Relaxed structures: SrCaPd2O6

In SrCaPd2O6, every Sr atom was replaced by Mg or Ba. Each began in the structure of SrCaPd2O6, and the atoms and the lattice relaxed within its symmetry.

SrCaPd2O6 (Amm2), relaxed in HSE06 (our DFT code):
{"group": "Amm2", "cell": {"a": 7.429, "b": 3.104, "c": 10.069}, "sites": [["Ca", "2a", 0, 0, 0.7452], ["O", "2a", 0, 0, 0.0761], ["O", "2b", 0.5, 0, 0.9322], ["O", "4c", 0.1985, 0, 0.3751], ["O", "4c", 0.2882, 0, 0.6233], ["Pd", "4c", 0.2456, 0, 0], ["Sr", "2b", 0.5, 0, 0.2499]]}

SrCaPd2O6 (Amm2), relaxed in r2SCAN+D3(BJ) (our DFT code):
{"group": "Amm2", "cell": {"a": 7.475, "b": 3.123, "c": 9.945}, "sites": [["Ca", "2a", 0, 0, 0.7472], ["O", "2a", 0, 0, 0.077], ["O", "2b", 0.5, 0, 0.9321], ["O", "4c", 0.198, 0, 0.372], ["O", "4c", 0.2871, 0, 0.626], ["Pd", "4c", 0.2451, 0, 0.9998], ["Sr", "2b", 0.5, 0, 0.2482]]}

SrCaPd2O6 (Amm2), relaxed in mBEEF (VASP):
{"group": "Amm2", "cell": {"a": 7.504, "b": 3.134, "c": 10.139}, "sites": [["Ca", "2a", 0, 0, 0.746], ["O", "2a", 0, 0, 0.0751], ["O", "2b", 0.5, 0, 0.9324], ["O", "4c", 0.1986, 0, 0.3748], ["O", "4c", 0.2878, 0, 0.6234], ["Pd", "4c", 0.2455, 0, 0.9999], ["Sr", "2b", 0.5, 0, 0.2503]]}

CaMgPd2O6 (Amm2), relaxed in PBEsol (our DFT code):
{"group": "Amm2", "cell": {"a": 7.224, "b": 3.045, "c": 9.536}, "sites": [["Ca", "2a", 0, 0, 0.7498], ["Mg", "2b", 0.5, 0, 0.2651], ["O", "2a", 0, 0, 0.0792], ["O", "2b", 0.5, 0, 0.908], ["O", "4c", 0.2103, 0, 0.3654], ["O", "4c", 0.3056, 0, 0.6346], ["Pd", "4c", 0.2548, 0, 0.999]]}

CaMgPd2O6 (Amm2), relaxed in r2SCAN (our DFT code):
{"group": "Amm2", "cell": {"a": 7.246, "b": 3.044, "c": 9.603}, "sites": [["Ca", "2a", 0, 0, 0.7496], ["Mg", "2b", 0.5, 0, 0.266], ["O", "2a", 0, 0, 0.0783], ["O", "2b", 0.5, 0, 0.9077], ["O", "4c", 0.2098, 0, 0.3657], ["O", "4c", 0.3072, 0, 0.6344], ["Pd", "4c", 0.2552, 0, 0.9991]]}

CaMgPd2O6 (Amm2), relaxed in LDA (VASP):
{"group": "Amm2", "cell": {"a": 7.157, "b": 3.015, "c": 9.414}, "sites": [["Ca", "2a", 0, 0, 0.7511], ["Mg", "2b", 0.5, 0, 0.2633], ["O", "2a", 0, 0, 0.0791], ["O", "2b", 0.5, 0, 0.9073], ["O", "4c", 0.2107, 0, 0.3647], ["O", "4c", 0.3065, 0, 0.6358], ["Pd", "4c", 0.2552, 0, 0.9991]]}

CaMgPd2O6 (Amm2), relaxed in r2SCAN+D3(BJ) (our DFT code):
{"group": "Amm2", "cell": {"a": 7.223, "b": 3.032, "c": 9.553}, "sites": [["Ca", "2a", 0, 0, 0.7502], ["Mg", "2b", 0.5, 0, 0.2644], ["O", "2a", 0, 0, 0.0785], ["O", "2b", 0.5, 0, 0.9073], ["O", "4c", 0.2097, 0, 0.3653], ["O", "4c", 0.308, 0, 0.6352], ["Pd", "4c", 0.2555, 0, 0.9992]]}

CaMgPd2O6 (Amm2), relaxed in mBEEF (VASP):
{"group": "Amm2", "cell": {"a": 7.264, "b": 3.048, "c": 9.681}, "sites": [["Ca", "2a", 0, 0, 0.7487], ["Mg", "2b", 0.5, 0, 0.2706], ["O", "2a", 0, 0, 0.0753], ["O", "2b", 0.5, 0, 0.9091], ["O", "4c", 0.2115, 0, 0.367], ["O", "4c", 0.3069, 0, 0.6322], ["Pd", "4c", 0.2556, 0, 0.9989]]}

BaCaPd2O6 (Amm2), relaxed in PBEsol (our DFT code):
{"group": "Amm2", "cell": {"a": 7.607, "b": 3.169, "c": 10.112}, "sites": [["Ba", "2b", 0.5, 0, 0.2471], ["Ca", "2a", 0, 0, 0.7445], ["O", "2a", 0, 0, 0.0761], ["O", "2b", 0.5, 0, 0.9417], ["O", "4c", 0.1937, 0, 0.3746], ["O", "4c", 0.2762, 0, 0.6211], ["Pd", "4c", 0.2399, 0, 0.9996]]}

BaCaPd2O6 (Amm2), relaxed in r2SCAN (our DFT code):
{"group": "Amm2", "cell": {"a": 7.668, "b": 3.175, "c": 10.193}, "sites": [["Ba", "2b", 0.5, 0, 0.2476], ["Ca", "2a", 0, 0, 0.7442], ["O", "2a", 0, 0, 0.0749], ["O", "2b", 0.5, 0, 0.9439], ["O", "4c", 0.1927, 0, 0.3745], ["O", "4c", 0.2747, 0, 0.6208], ["Pd", "4c", 0.2391, 0, 0.9994]]}

BaCaPd2O6 (Amm2), relaxed in LDA (VASP):
{"group": "Amm2", "cell": {"a": 7.538, "b": 3.139, "c": 9.998}, "sites": [["Ba", "2b", 0.5, 0, 0.2465], ["Ca", "2a", 0, 0, 0.7461], ["O", "2a", 0, 0, 0.0761], ["O", "2b", 0.5, 0, 0.9424], ["O", "4c", 0.193, 0, 0.374], ["O", "4c", 0.2757, 0, 0.6211], ["Pd", "4c", 0.2397, 0, 0.9993]]}

BaCaPd2O6 (Amm2), relaxed in r2SCAN+D3(BJ) (our DFT code):
{"group": "Amm2", "cell": {"a": 7.649, "b": 3.164, "c": 10.139}, "sites": [["Ba", "2b", 0.5, 0, 0.2473], ["Ca", "2a", 0, 0, 0.745], ["O", "2a", 0, 0, 0.0748], ["O", "2b", 0.5, 0, 0.9443], ["O", "4c", 0.1923, 0, 0.3738], ["O", "4c", 0.2745, 0, 0.6212], ["Pd", "4c", 0.239, 0, 0.9993]]}

BaCaPd2O6 (Amm2), relaxed in mBEEF (VASP):
{"group": "Amm2", "cell": {"a": 7.658, "b": 3.172, "c": 10.326}, "sites": [["Ba", "2b", 0.5, 0, 0.2491], ["Ca", "2a", 0, 0, 0.7447], ["O", "2a", 0, 0, 0.0738], ["O", "2b", 0.5, 0, 0.9422], ["O", "4c", 0.1937, 0, 0.3765], ["O", "4c", 0.2768, 0, 0.619], ["Pd", "4c", 0.24, 0, 0.9996]]}
